Monoclinic BaSrV2O7 from first principles

This crystal was derived from Sr2V2O7 (C2/m) by replacing 50% of the Sr by Ba in an ordered pattern.

Method
r2SCAN: meta-GGA DFT (our DFT code), gave the structure
HSE06: hybrid DFT (Quantum ESPRESSO), at the r2SCAN geometry
PBEsol: plane-wave DFT (our DFT code), relaxed for itself

Computing times, on virtual CPUs of a shared AMD EPYC server
Method | k-points | One run
r2SCAN (our DFT code) | 4×4×5 | 69 s on 1 CPU
PBEsol (our DFT code) | 4×4×5 | 38 s on 1 CPU
r2SCAN+D3(BJ) (our DFT code) | 4×4×5 | 43 s on 1 CPU
HSE06 (Quantum ESPRESSO) | 2×2×3 | not given
revM06 (VASP) | 2×2×3 | not given
HSE06+BSE (VASP) | 4×4×5 | not given
One run is the wall time to compute the 11-atom cell from scratch, at fixed geometry with those k-points, plus any analysis of its bands, orbitals and charges, which differs between methods. The time of a method with +BSE in its name includes its semilocal bands and screening, but not the run whose gap it borrows.

Structure
The crystal is monoclinic (C2). Its primitive cell in extended XYZ format, in Å:
11
Lattice="3.914 -4.9422 0.0595 3.914 4.9422 0.0595 -0.9698 0 4.9049" pbc="T T T"
O 3.429 -4.615 2.512
O 2.127 -0.009 3.548
O 4.732 -0.009 1.476
O 1.79 1.327 1.176
O 5.374 -1.422 3.763
O 5.068 1.327 3.848
O 1.484 -1.422 1.261
V 1.262 0.024 2.108
V 5.596 0.024 2.916
Ba 3.914 -2.084 0.059
Sr 3.914 1.918 0.059

Stability
At 0 K, r2SCAN finds no imaginary vibration at the zone centre, though PBEsol finds almost no stiffness against one strain.

Properties
Band gap (eV): r2SCAN gives 3.74, HSE06 gives 4.93, PBEsol gives 3.34
Formation energy (eV/atom): r2SCAN gives −2.999, PBEsol gives −2.821
Volume per atom (Å³): r2SCAN gives 17.30, PBEsol gives 17.05
Mean static permittivity: r2SCAN gives 9.5, PBEsol gives 9.8
Harmonic-mean hole mass (m_e): r2SCAN gives 3.21, PBEsol gives 3.07

In r2SCAN the gap is indirect; the valence edge is mainly O p; the conduction edge is mainly V d. revM06 typically makes a semiconductor's gap 1.3 eV too wide. The hybrid revM06 in the program VASP disagrees on the band gap, giving 7.06 eV. Excitons were added by the Bethe-Salpeter equation (HSE06+BSE, in VASP), on PBEsol bands moved rigidly to the gap of HSE06. In tests, such excitons' binding energies lay up to 35% above those of published calculations. The ions are held still. In a polar crystal their screening weakens the real binding, at times severalfold if it is well under 1 eV. The equation's k-mesh and limited bands can put its refractive index 5% off, or 10% near the absorption edge. HSE06's gap is often 1 to 3 eV too narrow in a wide-gap crystal, and about 1 eV in a thin film, which puts the excitons too low by as much, and an index up to 15% too high. In HSE06+BSE, the lowest direct exciton's binding energy is 2.19 eV, the lowest bright exciton's energy is 3.36 eV and the mean refractive index at 589 nm is 1.94. The binding energy counts from the smallest direct gap, and that exciton is dark or weak.